Relaxed structures: W3Mo2C2P3

The amount of Ta in W3Mo2C2P3 was varied, by putting it in place of one Mo atom (site 2 of 2) in cells of 30 and 20 atoms. In each cell the atoms and the lattice relaxed.

W3Mo2C2P3 (P3m1), relaxed in r2SCAN (VASP):
{"group": "P3m1", "cell": {"a": 3.087, "c": 15.466}, "sites": [["C", "1a", 0, 0, 0.0038], ["C", "1a", 0, 0, 0.3961], ["Mo", "1b", "1/3", "2/3", 0.0926], ["Mo", "1b", "1/3", "2/3", 0.9131], ["P", "1a", 0, 0, 0.1995], ["P", "1a", 0, 0, 0.5923], ["P", "1a", 0, 0, 0.8084], ["W", "1b", "1/3", "2/3", 0.3068], ["W", "1b", "1/3", "2/3", 0.4868], ["W", "1b", "1/3", "2/3", 0.7005]]}

W3Mo2C2P3 (P3m1), relaxed in PBEsol (VASP):
{"group": "P3m1", "cell": {"a": 3.061, "c": 15.47}, "sites": [["C", "1a", 0, 0, 0.0038], ["C", "1a", 0, 0, 0.3959], ["Mo", "1b", "1/3", "2/3", 0.0921], ["Mo", "1b", "1/3", "2/3", 0.9141], ["P", "1a", 0, 0, 0.199], ["P", "1a", 0, 0, 0.5923], ["P", "1a", 0, 0, 0.809], ["W", "1b", "1/3", "2/3", 0.3069], ["W", "1b", "1/3", "2/3", 0.486], ["W", "1b", "1/3", "2/3", 0.7007]]}

Ta substituting for Mo (site 2 of 2) in W3Mo2C2P3 (P3m1), 16.7% Ta, relaxed in r2SCAN (VASP):
{"group": "P31m", "cell": {"a": 5.355, "c": 15.51}, "sites": [["C", "3c", 0, 0.3331, 0.6028], ["C", "3c", 0, 0.3343, 0.9979], ["Mo", "1a", 0, 0, 0.0884], ["Mo", "2b", "1/3", "2/3", 0.0876], ["Mo", "2b", "1/3", "2/3", 0.9077], ["P", "3c", 0, 0.3331, 0.4073], ["P", "3c", 0, 0.3345, 0.1926], ["P", "3c", 0, 0.337, 0.7986], ["Ta", "1a", 0, 0, 0.9094], ["W", "1a", 0, 0, 0.2997], ["W", "1a", 0, 0, 0.5129], ["W", "1a", 0, 0, 0.6928], ["W", "2b", "1/3", "2/3", 0.3], ["W", "2b", "1/3", "2/3", 0.5126], ["W", "2b", "1/3", "2/3", 0.6915]]}

Ta substituting for Mo (site 2 of 2) in W3Mo2C2P3 (P3m1), 16.7% Ta, relaxed in PBEsol (VASP):
{"group": "P31m", "cell": {"a": 5.31, "c": 15.518}, "sites": [["C", "3c", 0, 0.3329, 0.6031], ["C", "3c", 0, 0.3349, 0.9979], ["Mo", "1a", 0, 0, 0.0873], ["Mo", "2b", "1/3", "2/3", 0.0867], ["Mo", "2b", "1/3", "2/3", 0.9082], ["P", "3c", 0, 0.3331, 0.4073], ["P", "3c", 0, 0.3344, 0.192], ["P", "3c", 0, 0.3375, 0.7991], ["Ta", "1a", 0, 0, 0.9094], ["W", "1a", 0, 0, 0.2995], ["W", "1a", 0, 0, 0.5138], ["W", "1a", 0, 0, 0.6928], ["W", "2b", "1/3", "2/3", 0.2998], ["W", "2b", "1/3", "2/3", 0.5134], ["W", "2b", "1/3", "2/3", 0.6913]]}

Ta substituting for Mo (site 2 of 2) in W3Mo2C2P3 (P3m1), 25% Ta, relaxed in r2SCAN (VASP):
20
Lattice="1.5471 -2.6797 0 -3.0942 0 0 0 0 -31.0716" pbc="T T T"
C 0 0 -31.029
Mo -1.547 -0.893 -29.649
P 0 0 -28.03
W -1.547 -0.893 -26.362
P 0 0 -24.698
W -1.547 -0.893 -23.064
C 0 0 -21.665
W -1.547 -0.893 -20.285
P 0 0 -18.629
Mo -1.547 -0.893 -16.976
C 0 0 -15.606
Mo -1.547 -0.893 -14.204
P 0 0 -12.585
W -1.547 -0.893 -10.919
P 0 0 -9.253
W -1.547 -0.893 -7.626
C 0 0 -6.232
W -1.547 -0.893 -4.842
P 0 0 -3.208
Ta -1.547 -0.893 -1.388

Ta substituting for Mo (site 2 of 2) in W3Mo2C2P3 (P3m1), 25% Ta, relaxed in PBEsol (VASP):
20
Lattice="1.5343 -2.6574 0 -3.0685 0 0 0 0 -31.0805" pbc="T T T"
C 0 0 -31.037
Mo -1.534 -0.886 -29.672
P 0 0 -28.047
W -1.534 -0.886 -26.372
P 0 0 -24.704
W -1.534 -0.886 -23.057
C 0 0 -21.667
W -1.534 -0.886 -20.293
P 0 0 -18.626
Mo -1.534 -0.886 -16.974
C 0 0 -15.611
Mo -1.534 -0.886 -14.223
P 0 0 -12.6
W -1.534 -0.886 -10.928
P 0 0 -9.257
W -1.534 -0.886 -7.616
C 0 0 -6.23
W -1.534 -0.886 -4.846
P 0 0 -3.197
Ta -1.534 -0.886 -1.389
